Relaxed structures: In5N2PAs2

Biaxial strain was applied to In5N2PAs2 in the (0001) plane. Positive strain is tensile. Indices refer to the conventional cell of the ordered crystal (R3m). The atoms and the rest of the lattice relaxed, so that the only stress is the imposed one.

In5N2PAs2 (R3m), relaxed in HSE06:
{"group": "R3m", "cell": {"a": 3.955, "c": 49.279}, "sites": [["As", "3a", 0, 0, 0.2002], ["As", "3a", 0, 0, 0.7913], ["In", "3a", 0, 0, 0.1474], ["In", "3a", 0, 0, 0.3496], ["In", "3a", 0, 0, 0.5566], ["In", "3a", 0, 0, 0.7376], ["In", "3a", 0, 0, 0.9613], ["N", "3a", 0, 0, 0.0051], ["N", "3a", 0, 0, 0.3933], ["P", "3a", 0, 0, 0.6076]]}

In5N2PAs2 (R3m), relaxed in HISS:
{"group": "R3m", "cell": {"a": 3.929, "c": 48.86}, "sites": [["As", "3a", 0, 0, 0.2002], ["As", "3a", 0, 0, 0.7914], ["In", "3a", 0, 0, 0.1473], ["In", "3a", 0, 0, 0.3497], ["In", "3a", 0, 0, 0.5563], ["In", "3a", 0, 0, 0.738], ["In", "3a", 0, 0, 0.9611], ["N", "3a", 0, 0, 0.005], ["N", "3a", 0, 0, 0.3933], ["P", "3a", 0, 0, 0.6075]]}

In5N2PAs2 (R3m), +0.8% biaxial strain in the (0001) plane, relaxed in r2SCAN:
{"group": "R3m", "cell": {"a": 3.992, "c": 49.1}, "sites": [["As", "3a", 0, 0, 0.2004], ["As", "3a", 0, 0, 0.7915], ["In", "3a", 0, 0, 0.1472], ["In", "3a", 0, 0, 0.3495], ["In", "3a", 0, 0, 0.5564], ["In", "3a", 0, 0, 0.7374], ["In", "3a", 0, 0, 0.9612], ["N", "3a", 0, 0, 0.0053], ["N", "3a", 0, 0, 0.3934], ["P", "3a", 0, 0, 0.6077]]}

In5N2PAs2 (R3m), +0.8% biaxial strain in the (0001) plane, relaxed in PBEsol:
{"group": "R3m", "cell": {"a": 3.968, "c": 49.08}, "sites": [["As", "3a", 0, 0, 0.2003], ["As", "3a", 0, 0, 0.7913], ["In", "3a", 0, 0, 0.1474], ["In", "3a", 0, 0, 0.3494], ["In", "3a", 0, 0, 0.5568], ["In", "3a", 0, 0, 0.7371], ["In", "3a", 0, 0, 0.9614], ["N", "3a", 0, 0, 0.0053], ["N", "3a", 0, 0, 0.3933], ["P", "3a", 0, 0, 0.6077]]}

In5N2PAs2 (R3m), +0.8% biaxial strain in the (0001) plane, relaxed in HSE06:
{"group": "R3m", "cell": {"a": 3.987, "c": 49.032}, "sites": [["As", "3a", 0, 0, 0.2085], ["As", "3a", 0, 0, 0.7996], ["In", "3a", 0, 0, 0.0389], ["In", "3a", 0, 0, 0.2624], ["In", "3a", 0, 0, 0.4436], ["In", "3a", 0, 0, 0.6505], ["In", "3a", 0, 0, 0.8528], ["N", "3a", 0, 0, 0.6066], ["N", "3a", 0, 0, 0.9949], ["P", "3a", 0, 0, 0.3923]]}

In5N2PAs2 (R3m), +0.8% biaxial strain in the (0001) plane, relaxed in HISS:
{"group": "R3m", "cell": {"a": 3.96, "c": 48.626}, "sites": [["As", "3a", 0, 0, 0.2084], ["As", "3a", 0, 0, 0.7996], ["In", "3a", 0, 0, 0.0391], ["In", "3a", 0, 0, 0.262], ["In", "3a", 0, 0, 0.4439], ["In", "3a", 0, 0, 0.6504], ["In", "3a", 0, 0, 0.8528], ["N", "3a", 0, 0, 0.6066], ["N", "3a", 0, 0, 0.995], ["P", "3a", 0, 0, 0.3923]]}

In5N2PAs2 (R3m), +1.6% biaxial strain in the (0001) plane, relaxed in r2SCAN:
{"group": "R3m", "cell": {"a": 4.024, "c": 48.851}, "sites": [["As", "3a", 0, 0, 0.2083], ["As", "3a", 0, 0, 0.7995], ["In", "3a", 0, 0, 0.039], ["In", "3a", 0, 0, 0.2626], ["In", "3a", 0, 0, 0.4438], ["In", "3a", 0, 0, 0.6506], ["In", "3a", 0, 0, 0.853], ["N", "3a", 0, 0, 0.6065], ["N", "3a", 0, 0, 0.9947], ["P", "3a", 0, 0, 0.3921]]}

In5N2PAs2 (R3m), +1.6% biaxial strain in the (0001) plane, relaxed in PBEsol:
{"group": "R3m", "cell": {"a": 3.999, "c": 48.827}, "sites": [["As", "3a", 0, 0, 0.2085], ["As", "3a", 0, 0, 0.7995], ["In", "3a", 0, 0, 0.0388], ["In", "3a", 0, 0, 0.2629], ["In", "3a", 0, 0, 0.4434], ["In", "3a", 0, 0, 0.6507], ["In", "3a", 0, 0, 0.8528], ["N", "3a", 0, 0, 0.6066], ["N", "3a", 0, 0, 0.9946], ["P", "3a", 0, 0, 0.3921]]}

In5N2PAs2 (R3m), +1.6% biaxial strain in the (0001) plane, relaxed in HSE06:
{"group": "R3m", "cell": {"a": 4.018, "c": 48.79}, "sites": [["As", "3a", 0, 0, 0.2082], ["As", "3a", 0, 0, 0.7994], ["In", "3a", 0, 0, 0.0391], ["In", "3a", 0, 0, 0.2624], ["In", "3a", 0, 0, 0.4438], ["In", "3a", 0, 0, 0.6505], ["In", "3a", 0, 0, 0.8529], ["N", "3a", 0, 0, 0.6065], ["N", "3a", 0, 0, 0.9948], ["P", "3a", 0, 0, 0.3922]]}

In5N2PAs2 (R3m), +1.6% biaxial strain in the (0001) plane, relaxed in HISS:
{"group": "R3m", "cell": {"a": 3.992, "c": 48.396}, "sites": [["As", "3a", 0, 0, 0.2081], ["As", "3a", 0, 0, 0.7994], ["In", "3a", 0, 0, 0.0392], ["In", "3a", 0, 0, 0.262], ["In", "3a", 0, 0, 0.4441], ["In", "3a", 0, 0, 0.6505], ["In", "3a", 0, 0, 0.853], ["N", "3a", 0, 0, 0.6065], ["N", "3a", 0, 0, 0.9949], ["P", "3a", 0, 0, 0.3922]]}

In5N2PAs2 (R3m), +2.4% biaxial strain in the (0001) plane, relaxed in r2SCAN:
{"group": "R3m", "cell": {"a": 4.055, "c": 48.608}, "sites": [["As", "3a", 0, 0, 0.2081], ["As", "3a", 0, 0, 0.7993], ["In", "3a", 0, 0, 0.0392], ["In", "3a", 0, 0, 0.2626], ["In", "3a", 0, 0, 0.444], ["In", "3a", 0, 0, 0.6507], ["In", "3a", 0, 0, 0.8531], ["N", "3a", 0, 0, 0.6064], ["N", "3a", 0, 0, 0.9946], ["P", "3a", 0, 0, 0.392]]}

In5N2PAs2 (R3m), +2.4% biaxial strain in the (0001) plane, relaxed in PBEsol:
{"group": "R3m", "cell": {"a": 4.031, "c": 48.577}, "sites": [["As", "3a", 0, 0, 0.2006], ["As", "3a", 0, 0, 0.7917], ["In", "3a", 0, 0, 0.147], ["In", "3a", 0, 0, 0.3493], ["In", "3a", 0, 0, 0.5563], ["In", "3a", 0, 0, 0.7371], ["In", "3a", 0, 0, 0.961], ["N", "3a", 0, 0, 0.0054], ["N", "3a", 0, 0, 0.3935], ["P", "3a", 0, 0, 0.608]]}

In5N2PAs2 (R3m), +2.4% biaxial strain in the (0001) plane, relaxed in HSE06:
{"group": "R3m", "cell": {"a": 4.05, "c": 48.555}, "sites": [["As", "3a", 0, 0, 0.2007], ["As", "3a", 0, 0, 0.792], ["In", "3a", 0, 0, 0.1469], ["In", "3a", 0, 0, 0.3494], ["In", "3a", 0, 0, 0.5559], ["In", "3a", 0, 0, 0.7377], ["In", "3a", 0, 0, 0.9607], ["N", "3a", 0, 0, 0.0052], ["N", "3a", 0, 0, 0.3935], ["P", "3a", 0, 0, 0.608]]}

In5N2PAs2 (R3m), +2.4% biaxial strain in the (0001) plane, relaxed in HISS:
{"group": "R3m", "cell": {"a": 4.023, "c": 48.173}, "sites": [["As", "3a", 0, 0, 0.2007], ["As", "3a", 0, 0, 0.7921], ["In", "3a", 0, 0, 0.1469], ["In", "3a", 0, 0, 0.3495], ["In", "3a", 0, 0, 0.5558], ["In", "3a", 0, 0, 0.7379], ["In", "3a", 0, 0, 0.9606], ["N", "3a", 0, 0, 0.0051], ["N", "3a", 0, 0, 0.3936], ["P", "3a", 0, 0, 0.6079]]}

In5N2PAs2 (R3m), +2.4% biaxial strain in the (0001) plane, other dimensions held, relaxed in r2SCAN:
{"group": "R3m", "cell": {"a": 4.055, "c": 49.353}, "sites": [["As", "3a", 0, 0, 0.2081], ["As", "3a", 0, 0, 0.7994], ["In", "3a", 0, 0, 0.0391], ["In", "3a", 0, 0, 0.2624], ["In", "3a", 0, 0, 0.4437], ["In", "3a", 0, 0, 0.6505], ["In", "3a", 0, 0, 0.8529], ["N", "3a", 0, 0, 0.6067], ["N", "3a", 0, 0, 0.995], ["P", "3a", 0, 0, 0.3922]]}

In5N2PAs2 (R3m), +2.4% biaxial strain in the (0001) plane, other dimensions held, relaxed in PBEsol:
{"group": "R3m", "cell": {"a": 4.031, "c": 49.331}, "sites": [["As", "3a", 0, 0, 0.2006], ["As", "3a", 0, 0, 0.7917], ["In", "3a", 0, 0, 0.1472], ["In", "3a", 0, 0, 0.3494], ["In", "3a", 0, 0, 0.5566], ["In", "3a", 0, 0, 0.7373], ["In", "3a", 0, 0, 0.9611], ["N", "3a", 0, 0, 0.0051], ["N", "3a", 0, 0, 0.3932], ["P", "3a", 0, 0, 0.6078]]}

In5N2PAs2 (R3m), +2.4% biaxial strain in the (0001) plane, other dimensions held, relaxed in HSE06:
{"group": "R3m", "cell": {"a": 4.05, "c": 49.279}, "sites": [["As", "3a", 0, 0, 0.2007], ["As", "3a", 0, 0, 0.7919], ["In", "3a", 0, 0, 0.1471], ["In", "3a", 0, 0, 0.3495], ["In", "3a", 0, 0, 0.5562], ["In", "3a", 0, 0, 0.7378], ["In", "3a", 0, 0, 0.9609], ["N", "3a", 0, 0, 0.0049], ["N", "3a", 0, 0, 0.3933], ["P", "3a", 0, 0, 0.6078]]}

In5N2PAs2 (R3m), +2.4% biaxial strain in the (0001) plane, other dimensions held, relaxed in HISS:
{"group": "R3m", "cell": {"a": 4.023, "c": 48.863}, "sites": [["As", "3a", 0, 0, 0.2007], ["As", "3a", 0, 0, 0.792], ["In", "3a", 0, 0, 0.1471], ["In", "3a", 0, 0, 0.3496], ["In", "3a", 0, 0, 0.556], ["In", "3a", 0, 0, 0.7381], ["In", "3a", 0, 0, 0.9607], ["N", "3a", 0, 0, 0.0048], ["N", "3a", 0, 0, 0.3933], ["P", "3a", 0, 0, 0.6078]]}
